Relaxed structures: PtNi2Cu3

Shear strain was applied to PtNi2Cu3 between [001] and [100]. The strain is the decrease of the right angle between them, in hundredths of a radian. Indices refer to the conventional cell of the ordered crystal (Amm2). On the hexagonal axes of the simpler crystal in which Ni and Pt aren't told apart, [001] is of the type <10-10> and [100] is of the type <0001>. Only the atoms relaxed in the strained cells.

PtNi2Cu3 (Amm2), relaxed in PBEsol (VASP):
{"group": "Amm2", "cell": {"a": 4.181, "b": 2.59, "c": 13.015}, "sites": [["Cu", "2b", 0.5, 0, 0.2189], ["Cu", "2b", 0.5, 0, 0.5565], ["Cu", "2b", 0.5, 0, 0.8949], ["Ni", "2a", 0, 0, 0.1051], ["Ni", "2a", 0, 0, 0.4475], ["Pt", "2a", 0, 0, 0.7771]]}

PtNi2Cu3 (Amm2), +1.12% shear strain between [001] and [100], relaxed in r2SCAN (VASP):
{"group": "Cm", "cell": {"a": 13.06, "b": 2.605, "c": 4.198, "beta": 90.64}, "sites": [["Cu", "2a", 0.1045, 0, 0.4985], ["Cu", "2a", 0.2813, 0.5, 0.5016], ["Cu", "2a", 0.4433, 0, 0.4997], ["Ni", "2a", 0.0524, 0.5, 0.9992], ["Ni", "2a", 0.3954, 0.5, 0.0004], ["Pt", "2a", 0.223, 0, 0.0005]]}

PtNi2Cu3 (Amm2), +1.12% shear strain between [001] and [100], relaxed in PBEsol (VASP):
{"group": "Cm", "cell": {"a": 13.015, "b": 2.59, "c": 4.181, "beta": 90.64}, "sites": [["Cu", "2a", 0.1051, 0, 0.4986], ["Cu", "2a", 0.2811, 0.5, 0.5015], ["Cu", "2a", 0.4435, 0, 0.4997], ["Ni", "2a", 0.0525, 0.5, 0.9993], ["Ni", "2a", 0.3949, 0.5, 0.0003], ["Pt", "2a", 0.2229, 0, 0.0005]]}

PtNi2Cu3 (Amm2), +2.25% shear strain between [001] and [100], relaxed in r2SCAN (VASP):
{"group": "Cm", "cell": {"a": 13.061, "b": 2.605, "c": 4.198, "beta": 91.29}, "sites": [["Cu", "2a", 0.1044, 0, 0.4971], ["Cu", "2a", 0.2812, 0.5, 0.5032], ["Cu", "2a", 0.4432, 0, 0.4994], ["Ni", "2a", 0.0525, 0.5, 0.9984], ["Ni", "2a", 0.3955, 0.5, 0.0008], ["Pt", "2a", 0.2231, 0, 0.0011]]}

PtNi2Cu3 (Amm2), +2.25% shear strain between [001] and [100], relaxed in PBEsol (VASP):
{"group": "Cm", "cell": {"a": 13.016, "b": 2.59, "c": 4.181, "beta": 91.29}, "sites": [["Cu", "2a", 0.105, 0, 0.4972], ["Cu", "2a", 0.281, 0.5, 0.5031], ["Cu", "2a", 0.4434, 0, 0.4994], ["Ni", "2a", 0.0526, 0.5, 0.9985], ["Ni", "2a", 0.395, 0.5, 0.0007], ["Pt", "2a", 0.223, 0, 0.001]]}

PtNi2Cu3 (Amm2), +3.38% shear strain between [001] and [100], relaxed in r2SCAN (VASP):
{"group": "Cm", "cell": {"a": 13.062, "b": 2.605, "c": 4.198, "beta": 91.94}, "sites": [["Cu", "2a", 0.1042, 0, 0.4958], ["Cu", "2a", 0.281, 0.5, 0.5048], ["Cu", "2a", 0.443, 0, 0.4991], ["Ni", "2a", 0.0527, 0.5, 0.9977], ["Ni", "2a", 0.3957, 0.5, 0.001], ["Pt", "2a", 0.2233, 0, 0.0016]]}

PtNi2Cu3 (Amm2), +3.38% shear strain between [001] and [100], relaxed in PBEsol (VASP):
{"group": "Cm", "cell": {"a": 13.017, "b": 2.59, "c": 4.181, "beta": 91.94}, "sites": [["Cu", "2a", 0.1048, 0, 0.4959], ["Cu", "2a", 0.2808, 0.5, 0.5048], ["Cu", "2a", 0.4432, 0, 0.4991], ["Ni", "2a", 0.0528, 0.5, 0.9976], ["Ni", "2a", 0.3953, 0.5, 0.001], ["Pt", "2a", 0.2232, 0, 0.0016]]}
